Relaxed structures: BaPtZnGa

Films of BaPtZnGa with (11-20) faces were cut to different thicknesses. Each has the bulk's composition, and bare surfaces. Indices refer to the conventional cell of the ordered crystal (R3m). The in-plane lattice was held at the bulk's, and all atoms relaxed.

BaPtZnGa (R3m), relaxed in PBEsol:
{"group": "R3m", "cell": {"a": 4.393, "c": 17.063}, "sites": [["Ba", "3a", 0, 0, 0.9944], ["Ga", "3a", 0, 0, 0.5182], ["Pt", "3a", 0, 0, 0.1827], ["Zn", "3a", 0, 0, 0.8046]]}

The (11-20) surface of BaPtZnGa (R3m), 4.4 Å film, relaxed in PBEsol:
8
Lattice="7.6233 -0.0283 0 -2.5394 5.6894 0 0 0 15.2014" pbc="T T F"
Ba 2.473 2.407 6.148
Ga -1.651 3.869 6.269
Zn 5.215 0.056 6.684
Pt 0.319 5.005 7.211
Pt 5.401 2.146 7.99
Zn 0.134 2.915 8.517
Ga 3.43 1.01 8.933
Ba 5.015 5.238 9.053

The (11-20) surface of BaPtZnGa (R3m), 6.6 Å film, relaxed in PBEsol:
12
Lattice="7.6233 -0.0283 0 -2.5394 5.6894 0 0 0 17.4028" pbc="T T F"
Ba 2.461 2.69 6.09
Zn 4.972 0.623 6.63
Ga -1.284 2.969 6.579
Pt 0.355 4.864 6.78
Ga 3.126 0.766 8.701
Pt 5.197 2.234 8.701
Zn 0.28 3.249 8.701
Ba 5.08 5.441 8.701
Pt 0.355 4.864 10.623
Zn 4.972 0.623 10.773
Ga -1.284 2.969 10.824
Ba 2.461 2.69 11.313

The (11-20) surface of BaPtZnGa (R3m), 8.8 Å film, relaxed in PBEsol:
16
Lattice="7.6233 -0.0283 0 -2.5394 5.6894 0 0 0 19.6042" pbc="T T F"
Ba 2.433 2.644 6.121
Zn 4.958 0.657 6.541
Ga -1.196 2.879 6.54
Pt 0.365 4.839 6.709
Ba 5.114 5.539 8.473
Ga 3.393 0.475 8.743
Pt 5.259 2.164 8.711
Zn 0.01 3.447 8.82
Zn 5.091 0.588 10.784
Ga 5.935 3.305 10.861
Pt 0.177 5.023 10.893
Ba 2.572 2.708 11.131
Pt 5.447 1.981 12.896
Ga 3.885 0.021 13.064
Zn -0.124 3.516 13.063
Ba 4.975 5.474 13.483
